Relaxed structures: Mg3BN3

In Mg3BN3, one Mg atom in 24 (3-fold site) was replaced by Sr, Y or Rh. All runs used one cell of 56 atoms, in which the atoms and the lattice relaxed.

Sr substituting for Mg (3-fold site) in Mg3BN3 (P63/mmc), 1 in 24, relaxed in r2SCAN:
{"group": "P-6m2", "cell": {"a": 7.188, "c": 15.972}, "sites": [["B", "2g", 0, 0, 0.2485], ["B", "6n", 0.5009, 0.0017, 0.2526], ["Mg", "1b", 0, 0, 0.5], ["Mg", "2h", "1/3", "2/3", 0.3736], ["Mg", "2i", "2/3", "1/3", 0.1286], ["Mg", "3j", 0.5005, 0.001, 0], ["Mg", "3k", 0.5001, 0.0002, 0.5], ["Mg", "6n", 0.1743, 0.3487, 0.1283], ["Mg", "6n", 0.3318, 0.1659, 0.373], ["N", "1d", "1/3", "2/3", 0.5], ["N", "1e", "2/3", "1/3", 0], ["N", "2g", 0, 0, 0.1645], ["N", "2g", 0, 0, 0.3327], ["N", "3j", 0.1847, 0.3693, 0], ["N", "3k", 0.3322, 0.1661, 0.5], ["N", "6n", 0.5001, 0.0003, 0.3364], ["N", "6n", 0.5011, 0.0023, 0.1687], ["Sr", "1a", 0, 0, 0]]}

Sr substituting for Mg (3-fold site) in Mg3BN3 (P63/mmc), 1 in 24, relaxed in PBEsol:
{"group": "P-6m2", "cell": {"a": 7.186, "c": 15.991}, "sites": [["B", "2g", 0, 0, 0.248], ["B", "6n", 0.5009, 0.0018, 0.2525], ["Mg", "1b", 0, 0, 0.5], ["Mg", "2h", "1/3", "2/3", 0.3735], ["Mg", "2i", "2/3", "1/3", 0.1287], ["Mg", "3j", 0.5008, 0.0015, 0], ["Mg", "3k", 0.5001, 0.0002, 0.5], ["Mg", "6n", 0.1741, 0.3482, 0.1284], ["Mg", "6n", 0.3316, 0.1658, 0.3729], ["N", "1d", "1/3", "2/3", 0.5], ["N", "1e", "2/3", "1/3", 0], ["N", "2g", 0, 0, 0.1636], ["N", "2g", 0, 0, 0.3324], ["N", "3j", 0.1841, 0.3682, 0], ["N", "3k", 0.3322, 0.1661, 0.5], ["N", "6n", 0.5001, 0.0003, 0.3367], ["N", "6n", 0.5012, 0.0024, 0.1683], ["Sr", "1a", 0, 0, 0]]}

Sr substituting for Mg (3-fold site) in Mg3BN3 (P63/mmc), 1 in 24, relaxed in HSE06:
{"group": "P-6m2", "cell": {"a": 7.185, "c": 15.983}, "sites": [["B", "2g", 0, 0, 0.2483], ["B", "6n", 0.5008, 0.0017, 0.2525], ["Mg", "1b", 0, 0, 0.5], ["Mg", "2h", "1/3", "2/3", 0.3738], ["Mg", "2i", "2/3", "1/3", 0.1284], ["Mg", "3j", 0.5004, 0.0008, 0], ["Mg", "3k", 0.5001, 0.0003, 0.5], ["Mg", "6n", 0.1744, 0.3489, 0.128], ["Mg", "6n", 0.3317, 0.1658, 0.3732], ["N", "1d", "1/3", "2/3", 0.5], ["N", "1e", "2/3", "1/3", 0], ["N", "2g", 0, 0, 0.1645], ["N", "2g", 0, 0, 0.3322], ["N", "3j", 0.1843, 0.3686, 0], ["N", "3k", 0.3322, 0.1661, 0.5], ["N", "6n", 0.5001, 0.0003, 0.3361], ["N", "6n", 0.5011, 0.0022, 0.1689], ["Sr", "1a", 0, 0, 0]]}

Y substituting for Mg (3-fold site) in Mg3BN3 (P63/mmc), 1 in 24, relaxed in r2SCAN:
{"group": "P-6m2", "cell": {"a": 7.19, "c": 15.802}, "sites": [["B", "2g", 0, 0, 0.2434], ["B", "6n", 0.5005, 0.0009, 0.2512], ["Mg", "1b", 0, 0, 0.5], ["Mg", "2h", "1/3", "2/3", 0.3723], ["Mg", "2i", "2/3", "1/3", 0.1298], ["Mg", "3j", 0.5014, 0.0028, 0], ["Mg", "3k", 0.5, 0.0001, 0.5], ["Mg", "6n", 0.174, 0.348, 0.1316], ["Mg", "6n", 0.3316, 0.1658, 0.3715], ["N", "1d", "1/3", "2/3", 0.5], ["N", "1e", "2/3", "1/3", 0], ["N", "2g", 0, 0, 0.1576], ["N", "2g", 0, 0, 0.328], ["N", "3j", 0.1756, 0.3513, 0], ["N", "3k", 0.3312, 0.1656, 0.5], ["N", "6n", 0.5003, 0.0006, 0.3356], ["N", "6n", 0.5006, 0.0011, 0.1659], ["Y", "1a", 0, 0, 0]]}

Y substituting for Mg (3-fold site) in Mg3BN3 (P63/mmc), 1 in 24, relaxed in PBEsol:
{"group": "P-6m2", "cell": {"a": 7.189, "c": 15.814}, "sites": [["B", "2g", 0, 0, 0.2426], ["B", "6n", 0.5005, 0.001, 0.2511], ["Mg", "1b", 0, 0, 0.5], ["Mg", "2h", "1/3", "2/3", 0.3722], ["Mg", "2i", "2/3", "1/3", 0.1299], ["Mg", "3j", 0.5015, 0.003, 0], ["Mg", "3k", 0.5, 0.0001, 0.5], ["Mg", "6n", 0.1739, 0.3477, 0.1315], ["Mg", "6n", 0.3313, 0.1657, 0.3713], ["N", "1d", "1/3", "2/3", 0.5], ["N", "1e", "2/3", "1/3", 0], ["N", "2g", 0, 0, 0.1566], ["N", "2g", 0, 0, 0.3276], ["N", "3j", 0.1751, 0.3502, 0], ["N", "3k", 0.3312, 0.1656, 0.5], ["N", "6n", 0.5003, 0.0006, 0.3359], ["N", "6n", 0.5006, 0.0013, 0.1655], ["Y", "1a", 0, 0, 0]]}

Y substituting for Mg (3-fold site) in Mg3BN3 (P63/mmc), 1 in 24, relaxed in HSE06:
{"group": "P-6m2", "cell": {"a": 7.186, "c": 15.81}, "sites": [["B", "2g", 0, 0, 0.243], ["B", "6n", 0.5005, 0.0009, 0.2512], ["Mg", "1b", 0, 0, 0.5], ["Mg", "2h", "1/3", "2/3", 0.3726], ["Mg", "2i", "2/3", "1/3", 0.1296], ["Mg", "3j", 0.5014, 0.0027, 0], ["Mg", "3k", 0.5, 0.0001, 0.5], ["Mg", "6n", 0.1741, 0.3483, 0.1314], ["Mg", "6n", 0.3315, 0.1658, 0.3716], ["N", "1d", "1/3", "2/3", 0.5], ["N", "1e", "2/3", "1/3", 0], ["N", "2g", 0, 0, 0.1575], ["N", "2g", 0, 0, 0.3274], ["N", "3j", 0.1753, 0.3506, 0], ["N", "3k", 0.3311, 0.1656, 0.5], ["N", "6n", 0.5003, 0.0006, 0.3354], ["N", "6n", 0.5005, 0.001, 0.1662], ["Y", "1a", 0, 0, 0]]}

Rh substituting for Mg (3-fold site) in Mg3BN3 (P63/mmc), 1 in 24, spin-polarized, relaxed in r2SCAN:
{"group": "P-6m2", "cell": {"a": 7.027, "c": 16.184}, "sites": [["B", "2g", 0, 0, 0.2666], ["B", "6n", 0.5, 0.0001, 0.2471], ["Mg", "1b", 0, 0, 0.5], ["Mg", "2h", "1/3", "2/3", 0.3715], ["Mg", "2i", "2/3", "1/3", 0.1276], ["Mg", "3j", 0.501, 0.002, 0], ["Mg", "3k", 0.0007, 0.5004, 0.5], ["Mg", "6n", 0.1575, 0.3151, 0.1295], ["Mg", "6n", 0.3391, 0.1695, 0.3743], ["N", "1d", "1/3", "2/3", 0.5], ["N", "1e", "2/3", "1/3", 0], ["N", "2g", 0, 0, 0.1845], ["N", "2g", 0, 0, 0.3487], ["N", "3j", 0.1657, 0.3313, 0], ["N", "3k", 0.3384, 0.1692, 0.5], ["N", "6n", 0.0001, 0.5001, 0.1641], ["N", "6n", 0.0003, 0.5002, 0.33], ["Rh", "1a", 0, 0, 0]]}

Rh substituting for Mg (3-fold site) in Mg3BN3 (P63/mmc), 1 in 24, spin-polarized, relaxed in PBEsol:
{"group": "P-6m2", "cell": {"a": 7.024, "c": 16.212}, "sites": [["B", "2g", 0, 0, 0.2671], ["B", "6n", 0.5, 0.0001, 0.2468], ["Mg", "1b", 0, 0, 0.5], ["Mg", "2h", "1/3", "2/3", 0.3714], ["Mg", "2i", "2/3", "1/3", 0.1275], ["Mg", "3j", 0.5008, 0.0015, 0], ["Mg", "3k", 0.0008, 0.5004, 0.5], ["Mg", "6n", 0.1571, 0.3142, 0.1297], ["Mg", "6n", 0.3397, 0.1698, 0.3743], ["N", "1d", "1/3", "2/3", 0.5], ["N", "1e", "2/3", "1/3", 0], ["N", "2g", 0, 0, 0.1848], ["N", "2g", 0, 0, 0.3496], ["N", "3j", 0.1639, 0.3277, 0], ["N", "3k", 0.3384, 0.1692, 0.5], ["N", "6n", 0.0004, 0.5002, 0.3299], ["N", "6n", 0.0005, 0.5002, 0.1635], ["Rh", "1a", 0, 0, 0]]}
